Crystal record: Pd2Au6Al (C2/m)

The starting structure is a calculated one from the Alexandria database (agm005776158).

How was it computed?
PBEsol: plane-wave DFT, gave the structure
HSE06: hybrid DFT, at the PBEsol geometry
PET-OMat-S: machine-learned potential, relaxed for itself
r2SCAN: meta-GGA DFT, relaxed for itself

Computing times, on virtual CPUs of a shared Intel Xeon server
Method | k-points | One run
PBEsol | 11×5×11 | 2.1 min on 2 CPUs
r2SCAN | 11×5×11 | 1.8 min on 2 CPUs
HSE06 | 10×5×10 | 81 s on 16 CPUs
HSE12s | 10×5×10 | 1.6 min on 16 CPUs
PET-OMat-S | n/a | under 1 s on 1 CPU
One run is the wall time to compute the 9-atom cell from scratch, at fixed geometry with those k-points, plus any analysis of its bands, orbitals and charges, which differs between methods.

PBEsol: This metal's shear constants change too much with the k-mesh or smearing to give. HSE06 tends to make a metal's bands too wide and its moments too large, so a GGA is often nearer to measurement. The density of states is a broadened average over interpolated bands, and can be 20% or more from the value at the Fermi level itself.

What does the calculation predict?
Property | PBEsol | HSE06 | PET-OMat-S | r2SCAN
Formation energy (eV/atom) | −0.238 | n/a | −0.247 | −0.238
Volume per atom (Å³) | 16.11 | n/a | 16.97 | 16.53
Bulk modulus (GPa) | 174 | n/a | 136 | 156
Density of states at E_F (states/eV per atom) | 0.31 | 0.24 | n/a | 0.30
Highest phonon at Γ (cm⁻¹) | 329 | n/a | 314 | 327

It has no band gap in PBEsol. It has none in HSE06 or HSE12s either. The force field EAM has no result, as it relaxes the parent to another structure.

What is known of its stability?
At 0 K, PBEsol finds no imaginary vibration at the zone centre.

Where are the atoms?
The crystal is monoclinic (C2/m). Its primitive cell in fractional coordinates:
a, b, c = 2.91, 7.082, 7.272 Å; α, β, γ = 98.97°, 101.54°, 90°
Al 0 0 0
Pd 0.4504 0.7129 0.9008
Pd 0.5496 0.2871 0.0992
Au 0.1044 0.6285 0.2088
Au 0.8956 0.3715 0.7912
Au 0.2221 0.3247 0.4441
Au 0.7779 0.6753 0.5559
Au 0.3424 0.021 0.6848
Au 0.6576 0.979 0.3152